Magnetic moments of EuCu2GeSe4 (P3121)

The starting structure is that of BaCu2GeSe4 (P3121), with Ba replaced by Eu.

VASP relaxed the atoms and the lattice in PBE+U, with PBE PAW potentials (Cu, Ge_d, Se, Eu), a 520 eV cutoff, Gaussian smearing of 0.05 eV, U = 6 eV on Eu f and 4×4×2 k-points along the computed cell's own vectors. The spins are collinear and spin–orbit coupling is left out, so no moment has an orbital part. An atom's moment is the part within a sphere round it, so the atoms' moments needn't add up to the cell's. In a test, a search of spin orders like the one below ended with antiparallel spins for three in four known antiferromagnets, and with parallel ones for seven in eight ferromagnets.

Computing times, on virtual CPUs of a shared server
Method | k-points | Work | Runs | Total CPU time
PBE+U (VASP) | 4×4×2 | 1 cell of 24 atoms, relaxed | 3 | 22 h
A total includes any relaxation, mostly from another method's geometry, and further runs for band edges, spin states, other properties or references, whose cells and meshes can differ.

The PBE+U formation energy is against the pure elements, each relaxed by the same method. It includes the fitted corrections of Wang et al. (2021) that the Materials Project uses: −0.472 eV for each Se. In a test on known compounds, such values lay typically 0.05 eV per atom from measured enthalpies, and over 0.18 in one case of ten. It doesn't show whether the crystal is stable against other compounds.

The crystal is trigonal (P3121). Its 24-atom cell in JSON:
{"lattice_angstrom": [[6.5108, 0.0, 0.0], [-3.2554, 5.6385, 0.0], [0.0, 0.0, 16.1736]], "species": ["Cu", "Cu", "Cu", "Cu", "Cu", "Cu", "Ge", "Ge", "Ge", "Se", "Se", "Se", "Se", "Se", "Se", "Se", "Se", "Se", "Se", "Se", "Se", "Eu", "Eu", "Eu"], "fractional": [[0.0836, 0.4354, 0.4217], [0.3517, 0.9164, 0.0884], [0.5646, 0.6483, 0.7551], [0.9164, 0.3517, 0.9116], [0.4354, 0.0836, 0.5783], [0.6483, 0.5646, 0.2449], [0.0, 0.2853, 0.1667], [0.2853, 0.0, 0.8333], [0.7147, 0.7147, 0.5], [0.531, 0.0296, 0.9495], [0.4986, 0.469, 0.6162], [0.9704, 0.5014, 0.2828], [0.8891, 0.6595, 0.8344], [0.2296, 0.3405, 0.8323], [0.1109, 0.7704, 0.499], [0.7704, 0.1109, 0.501], [0.469, 0.4986, 0.3838], [0.3405, 0.2296, 0.1677], [0.0296, 0.531, 0.0505], [0.5014, 0.9704, 0.7172], [0.6595, 0.8891, 0.1656], [0.4635, 0.0, 0.3333], [0.5365, 0.5365, 0.0], [0.0, 0.4635, 0.6667]]}

Spin moments in μB, in the same order of atoms:
PBE+U: 0.00 0.00 0.00 0.00 0.00 0.00 0.00 0.00 0.00 −0.01 −0.01 −0.01 −0.01 −0.01 −0.01 −0.01 −0.01 −0.01 −0.01 −0.01 −0.01 6.74 6.74 6.74

Net spin moment of the 24-atom cell: PBE+U gives 21.00 μB
Formation energy: PBE+U gives −0.913 eV/atom
Volume: PBE+U gives 24.74 Å³ per atom

In PBE+U the state given has parallel spins, and a gap at the computed k-points. Its spins started with sizes of 1 μB on Cu and 7 μB on Eu. The crystal was first relaxed from a start with parallel spins, and one other pattern of signs was then tried at that geometry. The first state is the one given. The other had antiparallel spins that don't cancel, with a net moment of 7.00 μB for this cell, and lay within 1 meV per atom of Eu of it, above or below. So small a difference leaves the true order open. The relaxation kept the symmetry of the atoms and their starting spins. Any distortions of under 0.02 Å were then averaged out.